Magnetic moments of CoIn2MnO6 (P21/c)

The starting structure is that of Sc2MnNiO6 (P21/c), with Ni replaced by Co, and Sc replaced by In.

VASP relaxed the atoms and the lattice in PBE+U, with PBE PAW potentials (O, Mn_pv, Co, In_d), a 520 eV cutoff, Gaussian smearing of 0.05 eV, U = 3.9 eV on Mn d, U = 3.32 eV on Co d and 5×4×3 k-points along the computed cell's own vectors. r2SCAN was run once at that geometry, with no U, from the same starting spins. The spins are collinear and spin–orbit coupling is left out, so no moment has an orbital part. An atom's moment is the part within a sphere round it, so the atoms' moments needn't add up to the cell's. In a test, such moments on V to Ni lay typically 0.2 to 0.4 μB from measured ordered moments. In a test, a search of spin orders like the one below ended with antiparallel spins for three in four known antiferromagnets, and with parallel ones for seven in eight ferromagnets.

Computing times, on virtual CPUs of a shared Intel Xeon server
Method | k-points | Work | Runs | Total CPU time
PBE+U (VASP) | 5×4×3 | 1 cell of 20 atoms, relaxed | 12 | 12 h
r2SCAN (VASP) | 5×4×3 | 1 cell of 20 atoms, fixed geometry | 1 | 97 min
A total includes any relaxation, mostly from another method's geometry, and further runs for band edges, spin states, other properties or references, whose cells and meshes can differ.

The PBE+U formation energy is against the pure elements, each relaxed by the same method but with no U on Mn or Co. It includes the fitted corrections of Wang et al. (2021) that the Materials Project uses: −0.687 eV for each O, −1.668 eV for each Mn and −1.638 eV for each Co. In a test on known compounds, such values lay typically 0.05 eV per atom from measured enthalpies, and over 0.18 in one case of ten. It doesn't show whether the crystal is stable against other compounds.

The crystal is monoclinic, P21/c (No. 14), with a = 5.179 Å, b = 5.388 Å, c = 9.407 Å, β = 122.8°. These and the sites are of the conventional cell, and the computed one has 20 atoms.

Element | Site | Position | Spin moment in PBE+U (μB) | Spin moment in r2SCAN (μB)
O | 4e | 0.6009, 0.0651, 0.2305 | −0.02 | 0.02
O | 4e | 0.8580, 0.1967, 0.0611 | 0.00 | 0.04
O | 4e | 0.2290, 0.2103, 0.4206 | −0.01 | 0.04
Mn | 2b | 1/2, 0, 0 | 3.31 | 3.08
Co | 2c | 0, 0, 1/2 | 2.62 | 2.57
In | 4e | 0.2182, 0.9424, 0.2434 | 0.02 | 0.02

Net spin moment of the 20-atom cell: PBE+U gives 12.00 μB, r2SCAN gives 12.00 μB
Formation energy: PBE+U gives −1.767 eV/atom
Volume: PBE+U gives 11.04 Å³ per atom

In PBE+U the state given has parallel spins, and a gap at the computed k-points. Its spins started with sizes of 5 μB on Mn and 4 μB on Co. The crystal was first relaxed from a start with parallel spins, and two other patterns of signs were then tried at that geometry. The first state is the one given. The nearest other had antiparallel spins that cancel, and lay 17 meV per atom of Co or Mn above it. An order that wasn't tried may lie lower. The same was done from low starting moments on Co, which ended 48 meV per atom higher, with up to 0.9 μB on Co. The relaxation kept the symmetry of the atoms and their starting spins. Any distortions of under 0.02 Å were then averaged out.